Relaxed structures: Ca2NbSnO6

Hydrostatic pressure was applied to Ca2NbSnO6. The atoms and the lattice relaxed at each pressure.

Ca2NbSnO6 (I4/m), at 2.5 GPa, relaxed in r2SCAN (VASP):
{"group": "I4/m", "cell": {"a": 5.573, "c": 8.061}, "sites": [["Ca", "4d", 0, 0.5, 0.25], ["Nb", "2a", 0, 0, 0], ["O", "4e", 0, 0, 0.2442], ["O", "8h", 0.1735, 0.6757, 0], ["Sn", "2b", 0, 0, 0.5]]}

Ca2NbSnO6 (I4/m), at 2.5 GPa, relaxed in PBEsol (VASP):
{"group": "I4/m", "cell": {"a": 5.553, "c": 8.095}, "sites": [["Ca", "4d", 0, 0.5, 0.25], ["Nb", "2a", 0, 0, 0], ["O", "4e", 0, 0, 0.2429], ["O", "8h", 0.1662, 0.6763, 0], ["Sn", "2b", 0, 0, 0.5]]}

Ca2NbSnO6 (I4/m), at 5 GPa, relaxed in r2SCAN (VASP):
{"group": "I4/m", "cell": {"a": 5.538, "c": 8.042}, "sites": [["Ca", "4d", 0, 0.5, 0.25], ["Nb", "2a", 0, 0, 0], ["O", "4e", 0, 0, 0.245], ["O", "8h", 0.1729, 0.675, 0], ["Sn", "2b", 0, 0, 0.5]]}

Ca2NbSnO6 (I4/m), at 5 GPa, relaxed in PBEsol (VASP):
{"group": "I4/m", "cell": {"a": 5.511, "c": 8.062}, "sites": [["Ca", "4d", 0, 0.5, 0.25], ["Nb", "2a", 0, 0, 0], ["O", "4e", 0, 0, 0.2444], ["O", "8h", 0.1675, 0.6749, 0], ["Sn", "2b", 0, 0, 0.5]]}

Ca2NbSnO6 (I4/m), at 7.5 GPa, relaxed in r2SCAN (VASP):
{"group": "I4/m", "cell": {"a": 5.504, "c": 8.026}, "sites": [["Ca", "4d", 0, 0.5, 0.25], ["Nb", "2a", 0, 0, 0], ["O", "4e", 0, 0, 0.2458], ["O", "8h", 0.1724, 0.6744, 0], ["Sn", "2b", 0, 0, 0.5]]}

Ca2NbSnO6 (I4/m), at 7.5 GPa, relaxed in PBEsol (VASP):
{"group": "I4/m", "cell": {"a": 5.477, "c": 8.037}, "sites": [["Ca", "4d", 0, 0.5, 0.25], ["Nb", "2a", 0, 0, 0], ["O", "4e", 0, 0, 0.2452], ["O", "8h", 0.1677, 0.6739, 0], ["Sn", "2b", 0, 0, 0.5]]}
